Relaxed structures: BiSbTe3

In BiSbTe3, every Te atom was replaced by S or Se. Each began in the structure of BiSbTe3, and the atoms and the lattice relaxed within its symmetry.

BiSbTe3 (C2/m), unstable to distortion according to a learned potential, relaxed in PBE+D3(BJ) (VASP):
{"group": "C2/m", "cell": {"a": 15.422, "b": 4.283, "c": 9.634, "beta": 94.13}, "sites": [["Bi", "4i", 0.0203, 0, 0.7939], ["Sb", "4i", 0.2305, 0, 0.2016], ["Te", "4i", 0.0745, 0.5, 0.3736], ["Te", "4i", 0.138, 0.5, 0.9986], ["Te", "4i", 0.1752, 0, 0.6265]]}

BiSbS3 (C2/m), relaxed in PBE+D3(BJ) (VASP):
{"group": "C2/m", "cell": {"a": 14.223, "b": 3.854, "c": 8.917, "beta": 94.83}, "sites": [["Bi", "4i", 0.0144, 0, 0.7924], ["S", "4i", 0.0717, 0.5, 0.3621], ["S", "4i", 0.1452, 0.5, 0.9941], ["S", "4i", 0.1681, 0, 0.6458], ["Sb", "4i", 0.238, 0, 0.2003]]}

BiSbSe3 (C2/m), unstable to distortion according to a learned potential, relaxed in PBE+D3(BJ) (VASP):
{"group": "C2/m", "cell": {"a": 14.618, "b": 4.009, "c": 9.173, "beta": 94.23}, "sites": [["Bi", "4i", 0.0169, 0, 0.7916], ["Sb", "4i", 0.2349, 0, 0.2022], ["Se", "4i", 0.0738, 0.5, 0.369], ["Se", "4i", 0.141, 0.5, 0.9963], ["Se", "4i", 0.1713, 0, 0.6335]]}
